Relaxed structures: ZnGeN2

Films of ZnGeN2 with (100) faces were cut to different thicknesses. Each has the bulk's composition, and bare surfaces. The in-plane lattice was held at the bulk's, and all atoms relaxed.

The (100) surface of ZnGeN2 (Pna21), 5.5 Å film, relaxed in PBE (GPAW):
16
Lattice="6.4995 0 0 0 5.2538 0 0 0 16.8367" pbc="T T F"
N 5.624 0.623 6.446
N 2.486 0.788 6.697
Zn 5.687 2.485 6.837
Ge 2.454 2.55 7.024
Zn 0.772 5.188 7.108
Ge 4.106 0.056 7.235
N 4.005 3.447 7.169
N 0.865 3.241 7.619
N 4.114 0.614 9.218
Ge 0.856 2.683 9.601
N 0.755 0.82 9.667
Zn 4.022 2.561 9.729
Ge 5.704 5.176 9.813
Zn 2.437 5.112 10
N 5.736 3.415 10.139
N 2.374 3.25 10.391

The (100) surface of ZnGeN2 (Pna21), 8.3 Å film, relaxed in PBE (GPAW):
24
Lattice="6.4995 0 0 0 5.2538 0 0 0 19.592" pbc="T T F"
N 5.641 0.584 6.442
N 2.526 0.755 6.721
Zn 5.711 2.459 6.781
Ge 2.492 2.524 6.954
Zn 0.773 0.017 7.331
Ge 4.16 0.062 7.344
N 4.038 3.413 7.343
N 0.91 3.247 7.581
N 4.137 0.581 9.249
N 0.736 0.767 9.431
Zn 4.07 2.626 9.418
Ge 0.813 2.651 9.44
Ge 5.687 0.024 10.152
N 5.763 3.394 10.161
Zn 2.43 5.252 10.174
N 2.362 3.207 10.343
N 5.589 0.62 12.011
N 2.462 0.786 12.249
Ge 2.34 2.689 12.248
Zn 5.727 2.644 12.261
Ge 4.007 5.151 12.638
Zn 0.788 5.086 12.811
N 3.973 3.382 12.871
N 0.858 3.211 13.15

The (100) surface of ZnGeN2 (Pna21), 11.0 Å film, relaxed in PBE (GPAW):
32
Lattice="6.4995 0 0 0 5.2538 0 0 0 22.3473" pbc="T T F"
N 5.627 0.572 6.432
N 2.511 0.748 6.726
Zn 5.695 2.449 6.763
Ge 2.477 2.517 6.949
N 4.023 3.407 7.348
Zn 0.753 0.02 7.354
Ge 4.151 0.062 7.351
N 0.893 3.242 7.576
N 4.128 0.574 9.247
N 0.713 0.752 9.429
Ge 0.788 2.629 9.419
Zn 4.06 2.62 9.387
Zn 2.429 0.021 10.215
Ge 5.662 0.03 10.195
N 5.752 3.386 10.17
N 2.334 3.217 10.328
N 5.584 0.59 12.019
Zn 5.679 2.648 12.132
N 2.502 0.76 12.178
Ge 2.412 2.657 12.152
Ge 4.038 0.003 12.928
N 3.963 3.379 12.918
Zn 0.81 5.247 12.96
N 0.879 3.201 13.101
N 4.143 0.615 14.771
N 0.773 0.78 14.999
Zn 4.002 2.647 14.993
Ge 0.901 2.688 14.997
Ge 5.727 5.144 15.398
N 5.761 3.375 15.621
Zn 2.445 5.076 15.584
N 2.378 3.199 15.916

The (100) surface of ZnGeN2 (Pna21), 13.8 Å film, relaxed in PBE (GPAW):
40
Lattice="6.4995 0 0 0 5.2538 0 0 0 25.1026" pbc="T T F"
N 5.642 0.568 6.429
N 2.524 0.744 6.724
Zn 5.709 2.445 6.758
Ge 2.491 2.513 6.947
Ge 4.165 0.059 7.349
N 4.037 3.404 7.345
Zn 0.766 0.018 7.357
N 0.907 3.239 7.575
N 4.141 0.569 9.242
N 0.727 0.748 9.43
Ge 0.802 2.624 9.415
Zn 4.076 2.615 9.377
Zn 2.445 0.021 10.227
Ge 5.673 0.031 10.199
N 5.767 3.384 10.168
N 2.35 3.214 10.325
N 5.593 0.586 12.017
Ge 2.437 2.638 12.135
Zn 5.689 2.642 12.109
N 2.526 0.748 12.179
N 3.974 3.375 12.923
Zn 0.81 0.015 12.994
Ge 4.062 0.011 12.968
N 0.906 3.213 13.086
N 4.15 0.587 14.778
N 0.733 0.757 14.934
Zn 4.054 2.648 14.875
Ge 0.827 2.658 14.904
N 5.773 3.375 15.673
Zn 2.424 5.242 15.725
Ge 5.697 5.251 15.687
N 2.358 3.196 15.86
N 5.592 0.612 17.527
Zn 5.734 2.645 17.746
N 2.463 0.777 17.758
Ge 2.335 2.686 17.754
Ge 4.009 5.14 18.156
Zn 0.79 5.072 18.344
N 3.976 3.371 18.379
N 0.858 3.195 18.674
